Relaxed structures: ZrNi

Films of ZrNi with (001) faces were cut to different thicknesses. Each has the bulk's composition, and bare surfaces. The in-plane lattice was held at the bulk's, and all atoms relaxed.

The (001) surface of ZrNi (Cmcm), 4.0 Å film, relaxed in PBEsol (GPAW):
4
Lattice="5.1929 -0.0006 0 -1.0195 3.0908 0 0 0 15.0092" pbc="T T F"
Ni 0.863 0.285 6.595
Zr 3.41 1.125 6.613
Zr 0.764 1.965 8.396
Ni 3.31 2.805 8.414

The (001) surface of ZrNi (Cmcm), 4.0 Å film, relaxed in PBE (VASP):
4
Lattice="5.2608 -0.0026 0 -1.034 3.1347 0 0 0 15.0092" pbc="T T F"
Ni 0.876 0.289 6.569
Zr 3.456 1.14 6.617
Zr 0.771 1.992 8.393
Ni 3.351 2.843 8.44

The (001) surface of ZrNi (Cmcm), 6.0 Å film, relaxed in PBEsol (GPAW):
6
Lattice="5.1929 -0.0006 0 -1.0195 3.0908 0 0 0 17.0184" pbc="T T F"
Ni 0.759 0.25 6.602
Zr 3.409 1.125 6.6
Zr 0.815 1.982 8.509
Ni 3.353 2.82 8.509
Ni 0.759 0.25 10.416
Zr 3.409 1.125 10.418

The (001) surface of ZrNi (Cmcm), 6.0 Å film, relaxed in PBE (VASP):
6
Lattice="5.2608 -0.0026 0 -1.034 3.1347 0 0 0 17.0184" pbc="T T F"
Ni 0.771 0.254 6.572
Zr 3.455 1.14 6.582
Zr 0.822 2.009 8.509
Ni 3.39 2.856 8.509
Ni 0.771 0.254 10.446
Zr 3.455 1.14 10.436

The (001) surface of ZrNi (Cmcm), 8.0 Å film, relaxed in PBEsol (GPAW):
8
Lattice="5.1929 -0.0006 0 -1.0195 3.0908 0 0 0 19.0276" pbc="T T F"
Ni 0.797 0.263 6.583
Zr 3.44 1.135 6.598
Zr 0.817 1.983 8.482
Ni 3.406 2.837 8.495
Ni 0.768 0.253 10.533
Zr 3.357 1.107 10.546
Zr 0.734 1.955 12.43
Ni 3.376 2.827 12.444

The (001) surface of ZrNi (Cmcm), 8.0 Å film, relaxed in PBE (VASP):
8
Lattice="5.2608 -0.0026 0 -1.034 3.1347 0 0 0 19.0276" pbc="T T F"
Ni 0.812 0.268 6.538
Zr 3.486 1.15 6.57
Zr 0.826 2.01 8.464
Ni 3.447 2.875 8.482
Ni 0.779 0.257 10.545
Zr 3.401 1.122 10.564
Zr 0.741 1.982 12.458
Ni 3.415 2.864 12.489

The (001) surface of ZrNi (Cmcm), 10.0 Å film, relaxed in PBEsol (GPAW):
10
Lattice="5.1929 -0.0006 0 -1.0195 3.0908 0 0 0 21.0369" pbc="T T F"
Ni 0.78 0.257 6.58
Zr 3.414 1.126 6.602
Zr 0.804 1.979 8.479
Ni 3.375 2.827 8.486
Ni 0.731 0.241 10.518
Zr 3.373 1.113 10.518
Zr 0.804 1.979 12.558
Ni 3.375 2.827 12.551
Zr 3.414 1.126 14.435
Ni 0.78 0.257 14.457

The (001) surface of ZrNi (Cmcm), 10.0 Å film, relaxed in PBE (VASP):
10
Lattice="5.2608 -0.0026 0 -1.034 3.1347 0 0 0 21.0369" pbc="T T F"
Ni 0.791 0.261 6.52
Zr 3.459 1.141 6.56
Zr 0.813 2.006 8.448
Ni 3.417 2.865 8.461
Ni 0.743 0.245 10.518
Zr 3.418 1.127 10.518
Zr 0.813 2.006 12.589
Ni 3.417 2.865 12.576
Ni 0.791 0.261 14.516
Zr 3.459 1.141 14.477
